Relaxed structures: Pt4Pd5Ge4

Films of Pt4Pd5Ge4 with (101) faces were cut to different thicknesses. Each has the bulk's composition, and bare surfaces. Indices refer to the conventional cell of the ordered crystal (I4/m). The in-plane lattice was held at the bulk's, and all atoms relaxed.

Pt4Pd5Ge4 (I4/m), relaxed in PBEsol:
{"group": "I4/m", "cell": {"a": 9.895, "c": 3.968}, "sites": [["Ge", "8h", 0.0865, 0.2394, 0], ["Pd", "2a", 0, 0, 0], ["Pd", "8h", 0.1149, 0.8126, 0.5], ["Pt", "8h", 0.1008, 0.3909, 0.5]]}

The (101) surface of Pt4Pd5Ge4 (I4/m), 3.7 Å film, relaxed in r2SCAN:
13
Lattice="7.3647 0.0099 0 -0.5386 7.345 0 0 0 15.9414" pbc="T T F"
Pd 1.174 1.567 6.57
Ge 6.564 3.195 6.766
Ge 3.436 0.253 6.946
Pd 6.334 5.637 6.985
Pt 3.642 2.655 7.641
Pt 3.5 5.389 7.887
Pd 6.269 1.027 7.971
Pt 1.135 4 8.055
Pt 0.992 6.734 8.3
Ge 1.738 1.79 8.996
Pd 5.665 3.761 8.957
Ge 5.435 6.203 9.175
Pd 4 0.477 9.371

The (101) surface of Pt4Pd5Ge4 (I4/m), 3.7 Å film, relaxed in PBEsol:
13
Lattice="7.2733 0.0003 0 -0.5414 7.2531 0 0 0 15.9414" pbc="T T F"
Pd 1.18 1.555 6.593
Ge 6.365 3.131 6.733
Ge 3.364 0.215 6.939
Pd 6.186 5.552 6.946
Pt 3.685 2.621 7.594
Pt 3.463 5.316 7.943
Pd 6.19 1.006 7.971
Pt 1.102 3.949 7.998
Pt 0.88 6.643 8.347
Ge 1.743 1.796 9.002
Pd 5.652 3.713 8.995
Ge 5.474 6.134 9.208
Pd 3.927 0.456 9.349

The (101) surface of Pt4Pd5Ge4 (I4/m), 7.4 Å film, relaxed in r2SCAN:
26
Lattice="7.3647 0.0099 0 -0.5386 7.345 0 0 0 19.625" pbc="T T F"
Ge 4.995 3.967 6.857
Pt 3.262 2.251 6.983
Pd 5.381 6.372 6.974
Pd 0.741 7.144 7.435
Pt -0.069 4.445 7.494
Ge 3.832 0.046 7.672
Ge 0.985 2.255 7.714
Pt 2.867 4.937 7.694
Pd 5.93 1.773 7.764
Ge -0.21 5.904 9.497
Pd 4.934 6.847 9.662
Pd 3.722 1.897 9.762
Pt 1.401 3.756 9.768
Pd 0.356 1.164 9.863
Pt 2.139 6.65 9.857
Pd 5.97 3.568 9.963
Ge 3.749 4.501 10.128
Ge 3.093 0.805 11.911
Pd 5.513 1.298 11.861
Pt 0.673 5.468 11.931
Ge 0.246 3.014 11.953
Pt 3.608 5.961 12.131
Pd 2.799 3.261 12.191
Pt 0.815 0.809 12.642
Pd 5.523 4.043 12.651
Ge 5.909 6.449 12.768

The (101) surface of Pt4Pd5Ge4 (I4/m), 7.4 Å film, relaxed in PBEsol:
26
Lattice="7.2733 0.0003 0 -0.5414 7.2531 0 0 0 19.625" pbc="T T F"
Pt 3.355 2.063 6.955
Ge 5.194 3.714 6.954
Pd 5.641 6.117 7.151
Pd 1.097 6.83 7.199
Pt 0.316 4.157 7.268
Ge 1.068 1.904 7.673
Ge 3.52 7.144 7.712
Pt 3.113 4.675 7.893
Pd 5.921 1.575 7.988
Ge -0.098 5.803 9.153
Pd 3.487 1.948 9.715
Pd 5.743 3.684 9.733
Pt 1.281 3.712 9.813
Pt 2.2 6.558 9.812
Pd 0.536 1.069 9.91
Pd 5.012 6.586 9.892
Ge 3.58 4.467 10.472
Pd 5.376 1.442 11.637
Pt 0.369 5.595 11.732
Ge -0.038 3.126 11.913
Ge 2.955 1.113 11.952
Pd 2.385 3.44 12.426
Pt 3.166 6.113 12.357
Pd 5.114 4.154 12.474
Pt 0.668 0.954 12.67
Ge 5.561 6.556 12.671

The (101) surface of Pt4Pd5Ge4 (I4/m), 11.1 Å film, relaxed in r2SCAN:
39
Lattice="7.3647 0.0099 0 -0.5386 7.345 0 0 0 23.3087" pbc="T T F"
Pt 3.903 2.076 6.802
Ge 5.624 3.826 7.018
Pd 5.456 6.362 6.993
Pd 1.343 0.422 7.109
Ge 3.18 7.05 7.324
Ge 1.634 2.793 7.475
Pt 0.419 4.904 7.495
Pt 3.411 4.64 7.989
Pd 6.263 1.576 8.312
Ge 6.823 6.776 8.981
Pt 1.96 6.599 9.435
Pd 3.568 1.874 9.462
Pd 5.921 4.035 9.546
Pt 1.442 3.716 9.84
Pd 4.696 6.707 10.355
Ge 3.801 4.125 10.61
Pd 0.57 1.209 10.747
Pt -0.117 5.798 11.261
Ge 3.046 0.673 11.499
Pd 5.173 2.044 11.654
Ge -0.064 3.404 11.81
Pt 2.56 5.624 12.048
Pd 2.412 2.868 12.562
Ge 6.007 7.307 12.699
Pd 5.112 4.725 12.954
Pt 1.54 0.362 13.469
Pd 4.426 0.052 13.763
Pd 6.779 2.213 13.847
Pt 0.483 4.823 13.874
Ge 2.985 4.656 14.328
Pd 4.084 2.511 14.997
Pt 6.398 6.792 15.32
Ge 1.348 1.285 15.834
Pt 2.025 6.519 15.814
Ge 6.628 4.382 15.985
Pd 1.64 3.656 16.2
Ge 4.723 0.261 16.291
Pd 4.352 5.07 16.316
Pt 6.444 2.011 16.507

The (101) surface of Pt4Pd5Ge4 (I4/m), 11.1 Å film, relaxed in PBEsol:
39
Lattice="7.2733 0.0003 0 -0.5414 7.2531 0 0 0 23.3087" pbc="T T F"
Pt 3.825 1.988 6.763
Pd 5.456 6.173 6.932
Pd 1.355 0.267 7.047
Ge 5.61 3.679 6.991
Ge 3.197 6.882 7.305
Pt 0.517 4.764 7.499
Ge 1.562 2.58 7.628
Pt 3.419 4.509 8.03
Pd 6.235 1.48 8.227
Ge 6.738 6.576 8.958
Pd 3.609 1.843 9.403
Pt 1.947 6.496 9.428
Pd 5.928 3.898 9.519
Pt 1.48 3.661 9.915
Pd 4.631 6.606 10.307
Ge 3.84 4.076 10.649
Pd 0.523 1.177 10.681
Pt -0.131 5.702 11.267
Ge 2.973 0.702 11.441
Pd 5.107 2.011 11.654
Ge -0.033 3.32 11.867
Pt 2.53 5.573 12.042
Pd 2.417 2.845 12.628
Ge 5.831 7.199 12.66
Pd 5.04 4.67 13.002
Pt 1.46 0.362 13.393
Pd 4.286 0.124 13.79
Pd 6.604 2.18 13.906
Pt 0.452 4.779 13.88
Ge 2.934 4.699 14.351
Pd 3.978 2.542 15.082
Pt 6.253 6.767 15.279
Ge 1.378 1.442 15.681
Pt 1.881 6.511 15.809
Ge 6.475 4.394 16.003
Ge 4.603 0.343 16.318
Pd 1.585 3.756 16.261
Pd 4.216 5.103 16.376
Pt 6.388 2.034 16.546
